Tetragonal Mn3CoGa4 from first principles

Mn3CoGa4 was built from Mn3CoAl4 (P4/mmm) by replacing Al by Ga.

The geometry is from r2SCAN (VASP, 500 eV cutoff) under symmetry constraints. Values from PBEsol (VASP) and the machine-learned potential MACE-MPA-0 follow a separate relaxation.

Computing times, on virtual CPUs of a shared Intel Xeon server
Method | k-points | One run
r2SCAN (VASP) | 13×13×3 | not given
PBEsol (VASP) | 13×13×3 | not given
MACE-MPA-0 | n/a | under 1 s on 1 CPU
PBEsol+DMFT (w2dynamics) | 12×12×2 | 15 min on 8 CPUs
One run is the wall time to compute the 8-atom cell from scratch, at fixed geometry with those k-points, plus any analysis of its bands, orbitals and charges, which differs between methods. DMFT's k-points and times are for primitive cells, which can have fewer atoms, and one run covers its bands and all the iterations of its loop.

r2SCAN tends to overstate a metal's moments. The formation energy's elemental references include antiferromagnetic fcc Mn. The density of states is a broadened average over interpolated bands, and can be 20% or more from the value at the Fermi level itself. The spins were started parallel, and another order may lie lower.

The crystal is tetragonal (P4/mmm). Its primitive cell in POSCAR format:
Mn3CoGa4
1.0
2.771 0 0
0 2.771 0
0 0 14.0273
Ga Mn Co
4 3 1
Direct
0.5 0.5 0.1326
0.5 0.5 0.8674
0.5 0.5 0.3941
0.5 0.5 0.6059
0 0 0
0 0 0.2656
0 0 0.7344
0 0 0.5

At 0 K, MACE-MPA-0 finds no imaginary vibration in a supercell of 32 atoms.

Property | Method and value
Formation energy (eV/atom) | PBEsol gives −0.194, MACE-MPA-0 gives −0.192
Spin moment per atom (μB) | PBEsol gives 0.89
Volume per atom (Å³) | PBEsol gives 12.45, MACE-MPA-0 gives 13.36
Bulk modulus (GPa) | MACE-MPA-0 gives 123
Density of states at E_F (states/eV per atom) | PBEsol gives 0.45

Dynamical mean-field theory (PBEsol+DMFT in w2dynamics; U = 7.3 eV and J = 0.88 eV on Co d; U = 6 eV and J = 0.76 eV on Mn d) describes the paramagnet at 600 K. Such results depend on U and J. The paramagnet is a bad metal, in which d electrons of Mn scatter too strongly to form quasiparticles, so it has no mass enhancement. It has unscreened d moments of up to 3.0 μB.